Relaxed structures: In4ClI3

One point defect at a time was put into In4ClI3: Cl vacancy; I-on-Cl antisite; In vacancy (next to 2 Cl and 4 I). The perfect cell has 32 atoms. Its lattice was held, and the atoms relaxed.

In4ClI3 (Cmmm), relaxed in r2SCAN (our DFT code):
{"group": "Cmmm", "cell": {"a": 9.582, "b": 13.675, "c": 4.872}, "sites": [["Cl", "2d", 0, 0, 0.5], ["I", "2c", 0, 0.5, 0.5], ["I", "4e", 0.25, 0.25, 0], ["In", "4g", 0.2328, 0, 0], ["In", "4j", 0, 0.2341, 0.5]]}

In4ClI3 (Cmmm), relaxed in PBEsol (our DFT code):
{"group": "Cmmm", "cell": {"a": 9.382, "b": 13.362, "c": 4.752}, "sites": [["Cl", "2d", 0, 0, 0.5], ["I", "2c", 0, 0.5, 0.5], ["I", "4e", 0.25, 0.25, 0], ["In", "4g", 0.231, 0, 0], ["In", "4j", 0, 0.237, 0.5]]}

In4ClI3 (Cmmm), relaxed in r2SCAN+rVV10 (our DFT code):
{"group": "Cmmm", "cell": {"a": 9.402, "b": 13.499, "c": 4.837}, "sites": [["Cl", "2d", 0, 0, 0.5], ["I", "2c", 0, 0.5, 0.5], ["I", "4e", 0.25, 0.25, 0], ["In", "4g", 0.2305, 0, 0], ["In", "4j", 0, 0.2349, 0.5]]}

In4ClI3 (Cmmm), relaxed in vdW-DF-cx (SIESTA):
{"group": "Cmmm", "cell": {"a": 9.518, "b": 13.536, "c": 4.802}, "sites": [["Cl", "2d", 0, 0, 0.5], ["I", "2c", 0, 0.5, 0.5], ["I", "4e", 0.25, 0.25, 0], ["In", "4g", 0.23, 0, 0], ["In", "4j", 0, 0.2371, 0.5]]}

A neutral Cl vacancy in In4ClI3 (Cmmm), 32-atom cell, relaxed in r2SCAN (our DFT code) (doubtful: the cell's symmetry or starting geometry may have kept it from a lower structure):
{"group": "Fmmm", "cell": {"a": 9.745, "b": 19.164, "c": 27.351}, "sites": [["Cl", "4b", 0, 0, 0.5], ["Cl", "8c", 0, 0.25, 0.25], ["I", "8h", 0, 0.2289, 0.5], ["I", "8i", 0, 0, 0.2554], ["I", "32p", 0.2269, 0.1188, 0.1242], ["In", "8i", 0, 0, 0.0626], ["In", "8i", 0, 0, 0.3766], ["In", "16k", 0.25, 0.1307, 0.25], ["In", "16m", 0, 0.2463, 0.366], ["In", "16o", 0.2442, 0.1096, 0.5]]}

A neutral Cl vacancy in In4ClI3 (Cmmm), 32-atom cell, relaxed in PBEsol (our DFT code) (doubtful: the cell's symmetry or starting geometry may have kept it from a lower structure):
{"group": "Fmmm", "cell": {"a": 9.504, "b": 18.765, "c": 26.724}, "sites": [["Cl", "4b", 0, 0, 0.5], ["Cl", "8c", 0, 0.25, 0.25], ["I", "8h", 0, 0.2366, 0.5], ["I", "8i", 0, 0, 0.2549], ["I", "32p", 0.2275, 0.1189, 0.124], ["In", "8i", 0, 0, 0.0623], ["In", "8i", 0, 0, 0.3785], ["In", "16k", 0.25, 0.1308, 0.25], ["In", "16m", 0, 0.2438, 0.3672], ["In", "16o", 0.2491, 0.1107, 0]]}

A neutral Cl vacancy in In4ClI3 (Cmmm), 32-atom cell, relaxed in r2SCAN+rVV10 (our DFT code) (doubtful: the cell's symmetry or starting geometry may have kept it from a lower structure):
{"group": "Fmmm", "cell": {"a": 9.673, "b": 18.804, "c": 26.998}, "sites": [["Cl", "4b", 0, 0, 0.5], ["Cl", "8c", 0, 0.25, 0.25], ["I", "8h", 0, 0.2352, 0.5], ["I", "8i", 0, 0, 0.2543], ["I", "32p", 0.2248, 0.1185, 0.1244], ["In", "8i", 0, 0, 0.062], ["In", "8i", 0, 0, 0.3774], ["In", "16k", 0.25, 0.1317, 0.25], ["In", "16m", 0, 0.2438, 0.3664], ["In", "16o", 0.248, 0.1103, 0.5]]}

A neutral Cl vacancy in In4ClI3 (Cmmm), 32-atom cell, relaxed in vdW-DF-cx (SIESTA) (doubtful: the cell's symmetry or starting geometry may have kept it from a lower structure):
{"group": "Fmmm", "cell": {"a": 9.604, "b": 19.035, "c": 27.072}, "sites": [["Cl", "4b", 0, 0, 0.5], ["Cl", "8c", 0, 0.25, 0.25], ["I", "8h", 0, 0.2416, 0.5], ["I", "8i", 0, 0, 0.2531], ["I", "32p", 0.2242, 0.118, 0.1246], ["In", "8i", 0, 0, 0.0634], ["In", "8i", 0, 0, 0.3778], ["In", "16k", 0.25, 0.1316, 0.25], ["In", "16m", 0, 0.2417, 0.3674], ["In", "16o", 0.2477, 0.1123, 0.5]]}

A neutral I-on-Cl antisite in In4ClI3 (Cmmm), 32-atom cell, relaxed in r2SCAN (our DFT code) (doubtful: the cell's symmetry or starting geometry may have kept it from a lower structure):
{"group": "Fmmm", "cell": {"a": 9.745, "b": 19.164, "c": 27.351}, "sites": [["Cl", "4b", 0, 0, 0.5], ["Cl", "8c", 0, 0.25, 0.25], ["I", "4a", 0, 0, 0], ["I", "8h", 0, 0.2405, 0], ["I", "8i", 0, 0, 0.255], ["I", "32p", 0.2495, 0.125, 0.125], ["In", "8i", 0, 0, 0.1274], ["In", "8i", 0, 0, 0.3837], ["In", "16k", 0.25, 0.1352, 0.25], ["In", "16m", 0, 0.2492, 0.1319], ["In", "16o", 0.2347, 0.1209, 0.5]]}

A neutral I-on-Cl antisite in In4ClI3 (Cmmm), 32-atom cell, relaxed in PBEsol (our DFT code) (doubtful: the cell's symmetry or starting geometry may have kept it from a lower structure):
{"group": "Fmmm", "cell": {"a": 9.504, "b": 18.765, "c": 26.724}, "sites": [["Cl", "4b", 0, 0, 0.5], ["Cl", "8c", 0, 0.25, 0.25], ["I", "4a", 0, 0, 0], ["I", "8h", 0, 0.2405, 0], ["I", "8i", 0, 0, 0.255], ["I", "32p", 0.2495, 0.1249, 0.1249], ["In", "8i", 0, 0, 0.1274], ["In", "8i", 0, 0, 0.383], ["In", "16k", 0.25, 0.1352, 0.25], ["In", "16m", 0, 0.2495, 0.1311], ["In", "16o", 0.2336, 0.1206, 0.5]]}

A neutral I-on-Cl antisite in In4ClI3 (Cmmm), 32-atom cell, relaxed in r2SCAN+rVV10 (our DFT code) (doubtful: the cell's symmetry or starting geometry may have kept it from a lower structure):
{"group": "Fmmm", "cell": {"a": 9.673, "b": 18.804, "c": 26.998}, "sites": [["Cl", "4b", 0, 0, 0.5], ["Cl", "8c", 0, 0.25, 0.25], ["I", "4a", 0, 0, 0], ["I", "8h", 0, 0.2397, 0], ["I", "8i", 0, 0, 0.2554], ["I", "32p", 0.2492, 0.1249, 0.1249], ["In", "8i", 0, 0, 0.1275], ["In", "8i", 0, 0, 0.3838], ["In", "16k", 0.25, 0.1359, 0.25], ["In", "16m", 0, 0.2495, 0.1318], ["In", "16o", 0.2332, 0.1205, 0.5]]}

A neutral I-on-Cl antisite in In4ClI3 (Cmmm), 32-atom cell, relaxed in vdW-DF-cx (SIESTA) (doubtful: the cell's symmetry or starting geometry may have kept it from a lower structure):
{"group": "Fmmm", "cell": {"a": 9.604, "b": 19.035, "c": 27.072}, "sites": [["Cl", "4b", 0, 0, 0.5], ["Cl", "8c", 0, 0.25, 0.25], ["I", "4a", 0, 0, 0], ["I", "8h", 0, 0.2396, 0], ["I", "8i", 0, 0, 0.2555], ["I", "32p", 0.2493, 0.1249, 0.1248], ["In", "8i", 0, 0, 0.1279], ["In", "8i", 0, 0, 0.3833], ["In", "16k", 0.25, 0.1357, 0.25], ["In", "16m", 0, 0.2498, 0.1312], ["In", "16o", 0.2319, 0.1204, 0.5]]}

A neutral In vacancy (next to 2 Cl and 4 I) in In4ClI3 (Cmmm), 32-atom cell, relaxed in r2SCAN (our DFT code) (doubtful: the cell's symmetry or starting geometry may have kept it from a lower structure):
{"group": "Fmm2", "cell": {"a": 9.745, "b": 27.351, "c": 19.164}, "sites": [["Cl", "8b", 0.25, 0.25, 0.2477], ["Cl", "8d", 0.2007, 0, 0.503], ["I", "8b", 0.25, 0.25, 0.4987], ["I", "8c", 0, 0.1194, 0.8751], ["I", "8c", 0, 0.1239, 0.6236], ["I", "8c", 0, 0.1252, 0.3768], ["I", "8c", 0, 0.1259, 0.1274], ["I", "8d", 0.2337, 0, 0.2432], ["In", "4a", 0, 0, 0.1174], ["In", "4a", 0, 0, 0.377], ["In", "4a", 0, 0, 0.6219], ["In", "8c", 0, 0.2473, 0.8694], ["In", "8c", 0, 0.2494, 0.6349], ["In", "16e", 0.2467, 0.13, 0.7515], ["In", "16e", 0.2474, 0.1118, 0.9984]]}

A neutral In vacancy (next to 2 Cl and 4 I) in In4ClI3 (Cmmm), 32-atom cell, relaxed in PBEsol (our DFT code) (doubtful: the cell's symmetry or starting geometry may have kept it from a lower structure):
{"group": "Fmm2", "cell": {"a": 9.504, "b": 26.724, "c": 18.765}, "sites": [["Cl", "8b", 0.25, 0.25, 0.2502], ["Cl", "8d", 0.2199, 0, 0.5053], ["I", "8b", 0.25, 0.25, 0.0007], ["I", "8c", 0, 0.1191, 0.8748], ["I", "8c", 0, 0.1251, 0.1257], ["I", "8c", 0, 0.1252, 0.6235], ["I", "8c", 0, 0.126, 0.3756], ["I", "8d", 0.2327, 0, 0.2445], ["In", "4a", 0, 0, 0.108], ["In", "4a", 0, 0, 0.3811], ["In", "4a", 0, 0, 0.6234], ["In", "8c", 0, 0.2472, 0.8668], ["In", "8c", 0, 0.2499, 0.6355], ["In", "16e", 0.2473, 0.1138, 0.9984], ["In", "16e", 0.2474, 0.1267, 0.7511]]}

A neutral In vacancy (next to 2 Cl and 4 I) in In4ClI3 (Cmmm), 32-atom cell, relaxed in r2SCAN+rVV10 (our DFT code) (doubtful: the cell's symmetry or starting geometry may have kept it from a lower structure):
{"group": "Fmm2", "cell": {"a": 9.673, "b": 26.998, "c": 18.804}, "sites": [["Cl", "8b", 0.25, 0.25, 0.2496], ["Cl", "8d", 0.2142, 0, 0.4971], ["I", "8b", 0.25, 0.25, 0.4998], ["I", "8c", 0, 0.1133, 0.1244], ["I", "8c", 0, 0.1247, 0.3764], ["I", "8c", 0, 0.1253, 0.8728], ["I", "8c", 0, 0.1275, 0.6236], ["I", "8d", 0.2329, 0, 0.7573], ["In", "4a", 0, 0, 0.3768], ["In", "4a", 0, 0, 0.6212], ["In", "4a", 0, 0, 0.8921], ["In", "8c", 0, 0.2451, 0.1331], ["In", "8c", 0, 0.2496, 0.3641], ["In", "16e", 0.2462, 0.1279, 0.248], ["In", "16e", 0.2468, 0.1122, 0.0015]]}

A neutral In vacancy (next to 2 Cl and 4 I) in In4ClI3 (Cmmm), 32-atom cell, relaxed in vdW-DF-cx (SIESTA) (doubtful: the cell's symmetry or starting geometry may have kept it from a lower structure):
{"group": "Fmm2", "cell": {"a": 9.604, "b": 27.072, "c": 19.035}, "sites": [["Cl", "8b", 0.25, 0.25, 0.2478], ["Cl", "8d", 0.221, 0, 0.4964], ["I", "8b", 0.25, 0.25, 0.4981], ["I", "8c", 0, 0.111, 0.1258], ["I", "8c", 0, 0.1251, 0.874], ["I", "8c", 0, 0.1252, 0.3771], ["I", "8c", 0, 0.1287, 0.6247], ["I", "8d", 0.2329, 0, 0.7564], ["In", "4a", 0, 0, 0.3775], ["In", "4a", 0, 0, 0.6185], ["In", "4a", 0, 0, 0.8941], ["In", "8c", 0, 0.2428, 0.1326], ["In", "8c", 0, 0.25, 0.3627], ["In", "16e", 0.2471, 0.1273, 0.2487], ["In", "16e", 0.2471, 0.1146, 0.0021]]}
